Relaxed structures: TaIr

A uniaxial stress strained TaIr along [100]. Positive strain is tensile. The atoms and the rest of the lattice relaxed, so that the only stress is the imposed one.

TaIr (P4/mmm), relaxed in mBEEF (VASP):
{"group": "P4/mmm", "cell": {"a": 2.83, "c": 3.816}, "sites": [["Ir", "1d", 0.5, 0.5, 0.5], ["Ta", "1a", 0, 0, 0]]}

TaIr (P4/mmm), relaxed in LAK (VASP):
{"group": "P4/mmm", "cell": {"a": 2.905, "c": 3.866}, "sites": [["Ir", "1d", 0.5, 0.5, 0.5], ["Ta", "1a", 0, 0, 0]]}

TaIr (P4/mmm), +0.5% uniaxial strain along [100], relaxed in r2SCAN (our DFT code):
{"group": "Pmmm", "cell": {"a": 2.868, "b": 2.886, "c": 3.837}, "sites": [["Ir", "1h", 0.5, 0.5, 0.5], ["Ta", "1a", 0, 0, 0]]}

TaIr (P4/mmm), +0.5% uniaxial strain along [100], relaxed in PBEsol (our DFT code):
{"group": "Pmmm", "cell": {"a": 2.851, "b": 2.867, "c": 3.832}, "sites": [["Ir", "1h", 0.5, 0.5, 0.5], ["Ta", "1a", 0, 0, 0]]}

TaIr (P4/mmm), +0.5% uniaxial strain along [100], relaxed in LDA (GPAW):
{"group": "Pmmm", "cell": {"a": 2.827, "b": 2.844, "c": 3.812}, "sites": [["Ir", "1h", 0.5, 0.5, 0.5], ["Ta", "1a", 0, 0, 0]]}

TaIr (P4/mmm), +0.5% uniaxial strain along [100], relaxed in mBEEF (VASP):
{"group": "Pmmm", "cell": {"a": 2.828, "b": 2.844, "c": 3.81}, "sites": [["Ir", "1h", 0.5, 0.5, 0.5], ["Ta", "1a", 0, 0, 0]]}

TaIr (P4/mmm), +0.5% uniaxial strain along [100], relaxed in LAK (VASP):
{"group": "Pmmm", "cell": {"a": 2.9, "b": 2.919, "c": 3.862}, "sites": [["Ir", "1h", 0.5, 0.5, 0.5], ["Ta", "1a", 0, 0, 0]]}

TaIr (P4/mmm), +1% uniaxial strain along [100], relaxed in r2SCAN (our DFT code):
{"group": "Pmmm", "cell": {"a": 2.864, "b": 2.9, "c": 3.831}, "sites": [["Ir", "1h", 0.5, 0.5, 0.5], ["Ta", "1a", 0, 0, 0]]}

TaIr (P4/mmm), +1% uniaxial strain along [100], relaxed in PBEsol (our DFT code):
{"group": "Pmmm", "cell": {"a": 2.848, "b": 2.881, "c": 3.824}, "sites": [["Ir", "1h", 0.5, 0.5, 0.5], ["Ta", "1a", 0, 0, 0]]}

TaIr (P4/mmm), +1% uniaxial strain along [100], relaxed in LDA (GPAW):
{"group": "Pmmm", "cell": {"a": 2.825, "b": 2.858, "c": 3.805}, "sites": [["Ir", "1h", 0.5, 0.5, 0.5], ["Ta", "1a", 0, 0, 0]]}

TaIr (P4/mmm), +1% uniaxial strain along [100], relaxed in mBEEF (VASP):
{"group": "Pmmm", "cell": {"a": 2.825, "b": 2.858, "c": 3.803}, "sites": [["Ir", "1h", 0.5, 0.5, 0.5], ["Ta", "1a", 0, 0, 0]]}

TaIr (P4/mmm), +1% uniaxial strain along [100], relaxed in LAK (VASP):
{"group": "Pmmm", "cell": {"a": 2.895, "b": 2.934, "c": 3.858}, "sites": [["Ir", "1h", 0.5, 0.5, 0.5], ["Ta", "1a", 0, 0, 0]]}

TaIr (P4/mmm), +1% uniaxial strain along [100], relaxed in HSE06 (our DFT code):
{"group": "Pmmm", "cell": {"a": 2.853, "b": 2.892, "c": 3.827}, "sites": [["Ir", "1h", 0.5, 0.5, 0.5], ["Ta", "1a", 0, 0, 0]]}

TaIr (P4/mmm), +1.5% uniaxial strain along [100], relaxed in r2SCAN (our DFT code):
{"group": "Pmmm", "cell": {"a": 2.86, "b": 2.915, "c": 3.826}, "sites": [["Ir", "1h", 0.5, 0.5, 0.5], ["Ta", "1a", 0, 0, 0]]}

TaIr (P4/mmm), +1.5% uniaxial strain along [100], relaxed in PBEsol (our DFT code):
{"group": "Pmmm", "cell": {"a": 2.846, "b": 2.895, "c": 3.817}, "sites": [["Ir", "1h", 0.5, 0.5, 0.5], ["Ta", "1a", 0, 0, 0]]}

TaIr (P4/mmm), +1.5% uniaxial strain along [100], relaxed in LDA (GPAW):
{"group": "Pmmm", "cell": {"a": 2.823, "b": 2.872, "c": 3.797}, "sites": [["Ir", "1h", 0.5, 0.5, 0.5], ["Ta", "1a", 0, 0, 0]]}

TaIr (P4/mmm), +1.5% uniaxial strain along [100], relaxed in mBEEF (VASP):
{"group": "Pmmm", "cell": {"a": 2.822, "b": 2.873, "c": 3.797}, "sites": [["Ir", "1h", 0.5, 0.5, 0.5], ["Ta", "1a", 0, 0, 0]]}

TaIr (P4/mmm), +1.5% uniaxial strain along [100], relaxed in LAK (VASP):
{"group": "Pmmm", "cell": {"a": 2.889, "b": 2.948, "c": 3.854}, "sites": [["Ir", "1h", 0.5, 0.5, 0.5], ["Ta", "1a", 0, 0, 0]]}

TaIr (P4/mmm), +1.5% uniaxial strain along [100], relaxed in HSE06 (our DFT code):
{"group": "Pmmm", "cell": {"a": 2.849, "b": 2.906, "c": 3.823}, "sites": [["Ir", "1h", 0.5, 0.5, 0.5], ["Ta", "1a", 0, 0, 0]]}

TaIr (P4/mmm), +1.5% uniaxial strain along [100], other dimensions held, relaxed in r2SCAN (our DFT code):
{"group": "Pmmm", "cell": {"a": 2.871, "b": 2.915, "c": 3.842}, "sites": [["Ir", "1h", 0.5, 0.5, 0.5], ["Ta", "1a", 0, 0, 0]]}

TaIr (P4/mmm), +1.5% uniaxial strain along [100], other dimensions held, relaxed in PBEsol (our DFT code):
{"group": "Pmmm", "cell": {"a": 2.852, "b": 2.895, "c": 3.839}, "sites": [["Ir", "1h", 0.5, 0.5, 0.5], ["Ta", "1a", 0, 0, 0]]}

TaIr (P4/mmm), +1.5% uniaxial strain along [100], other dimensions held, relaxed in LDA (GPAW):
{"group": "Pmmm", "cell": {"a": 2.829, "b": 2.872, "c": 3.819}, "sites": [["Ir", "1h", 0.5, 0.5, 0.5], ["Ta", "1a", 0, 0, 0]]}

TaIr (P4/mmm), +1.5% uniaxial strain along [100], other dimensions held, relaxed in mBEEF (VASP):
{"group": "Pmmm", "cell": {"a": 2.83, "b": 2.873, "c": 3.816}, "sites": [["Ir", "1h", 0.5, 0.5, 0.5], ["Ta", "1a", 0, 0, 0]]}

TaIr (P4/mmm), +1.5% uniaxial strain along [100], other dimensions held, relaxed in LAK (VASP):
{"group": "Pmmm", "cell": {"a": 2.905, "b": 2.948, "c": 3.866}, "sites": [["Ir", "1h", 0.5, 0.5, 0.5], ["Ta", "1a", 0, 0, 0]]}

TaIr (P4/mmm), +1.5% uniaxial strain along [100], other dimensions held, relaxed in HSE06 (our DFT code):
{"group": "Pmmm", "cell": {"a": 2.863, "b": 2.906, "c": 3.835}, "sites": [["Ir", "1h", 0.5, 0.5, 0.5], ["Ta", "1a", 0, 0, 0]]}
